Orthorhombic CdHg2STe2 from first principles

CdHg2STe2 was modelled from CdZn2STe2 (C222; itself made from ZnTe by substitution) by replacing Zn by Hg.

Our DFT code relaxed the cell in r2SCAN, with our DFT code's soft PAW datasets, plane waves to 500 eV, Gaussian smearing of 0.1 eV. A copy was also relaxed with PBEsol (our DFT code), the machine-learned potential PET-OMAD-S and the hybrid HISS (our DFT code).

Computing times, on virtual CPUs of a shared AMD EPYC server
Method | k-points | One run
r2SCAN (our DFT code) | 11×11×4 | 3 min on 1 CPU
PBEsol (our DFT code) | 11×11×4 | 1.8 min on 1 CPU
rSCAN (VASP) | 11×11×4 | not given
HSE06 (our DFT code) | 10×10×4 | 3 min on 8 CPUs
HISS (our DFT code) | 10×10×4 | 2.1 min on 8 CPUs
PET-OMAD-S | n/a | under 1 s on 1 CPU
One run is the wall time to compute the 6-atom cell from scratch, at fixed geometry with those k-points, plus any analysis of its bands, orbitals and charges, which differs between methods.

A machine-learned potential finds that this structure, once disturbed, distorts and gains at least 42 meV per atom. The formation energy's elemental references include the S8 molecule. HISS tends to make a metal's bands too wide and its moments too large, so a GGA is often nearer to measurement. HISS is a doubly range-separated hybrid on PBE, with exact exchange only at middle range. The density of states is a broadened average over interpolated bands, and can be 20% or more from the value at the Fermi level itself.

The crystal is orthorhombic (C222). Its primitive cell in POSCAR format:
CdHg2STe2
1.0
2.2756 -3.7699 0
2.2756 3.7699 0
0 0 10.0287
S Hg Cd Te
1 2 1 2
Direct
0.5 0.5 0.5
0 0.5 0.6473
0.5 0 0.3527
0.5 0.5 0
0 0.5 0.1786
0.5 0 0.8214

Property | Method and value
Formation energy (eV/atom) | r2SCAN gives −0.222, PBEsol gives −0.145, PET-OMAD-S gives −0.141
Volume per atom (Å³) | r2SCAN gives 28.68, PBEsol gives 27.70, PET-OMAD-S gives 27.69, HISS gives 28.04
Density of states at E_F (states/eV per atom) | r2SCAN gives 0.02, PBEsol gives 0.03, HISS gives 0.00
Highest phonon at Γ (cm⁻¹) | r2SCAN gives 212, PBEsol gives 213, PET-OMAD-S gives 212

It has no band gap in r2SCAN. It has none in HSE06 or HISS either. The force field Stillinger-Weber disagrees on the highest TO phonon at Γ, giving 319 cm⁻¹.

At 0 K, r2SCAN finds it unstable, with imaginary vibration at the zone centre (down to 34i cm⁻¹).